Monoclinic ScCr2W3 from first principles

This crystal was derived from ScMo5 (C2/m) by replacing Mo by Cr, then replacing 60% of the Cr by W in an ordered pattern.

Method
The geometry is from r2SCAN (our DFT code, 500 eV cutoff) under symmetry constraints. Values from the hybrid HSE06 (our DFT code), PBEsol (our DFT code) and the machine-learned potential PET-OMat-S follow a separate relaxation.

Computing times, on virtual CPUs of a shared AMD EPYC server
Method | k-points | One run
r2SCAN (our DFT code) | 14×14×7 | 3.4 min on 1 CPU
r2SCAN (VASP) | 14×14×7 | not given
PBEsol (our DFT code) | 14×14×7 | 2.7 min on 1 CPU
MS-PBEl (VASP) | 14×14×7 | not given
r2SCAN+rVV10 (our DFT code) | 14×14×7 | 2.1 min on 1 CPU
HSE06 (our DFT code) | 11×11×6 | 82 s on 8 CPUs
PET-OMat-S | n/a | under 1 s on 1 CPU
One run is the wall time to compute the 6-atom cell from scratch, at fixed geometry with those k-points, plus any analysis of its bands, orbitals and charges, which differs between methods.

The properties listed below are for a state with no moment on Cr. HSE06 tends to make a metal's bands too wide and its moments too large, so a GGA is often nearer to measurement. The density of states is a broadened average over interpolated bands, and can be 20% or more from the value at the Fermi level itself.

Structure
The crystal is monoclinic (Cm). Its primitive cell in extended XYZ format, in Å:
6
Lattice="4.9999 -1.5331 0.0269 4.9999 1.5331 0.0269 -1.9638 0 5.8649" pbc="T T T"
Sc 0.069 0 0.023
W -0.946 0 2.946
W 2.885 0 0.977
W 1.915 0 3.859
Cr 5.116 0 4.892
Cr 6.051 0 2.074

Stability
At 0 K, PET-OMat-S finds no imaginary vibration in a supercell of 48 atoms. In r2SCAN it is unstable against its elements.

Properties
Property | r2SCAN | HSE06 | PBEsol | PET-OMat-S
Formation energy (eV/atom) | 0.264 | 0.519 | 0.156 | 0.149
Volume per atom (Å³) | 15.01 | 14.95 | 14.71 | 15.22
Bulk modulus (GPa) | n/a | n/a | n/a | 206
Density of states within 0.4 eV of E_F (states/eV per atom) | 0.75 | 0.53 | 0.79 | n/a

It has no band gap in r2SCAN, and the states at the Fermi level are mainly Cr d and W d. It has none in HSE06 either.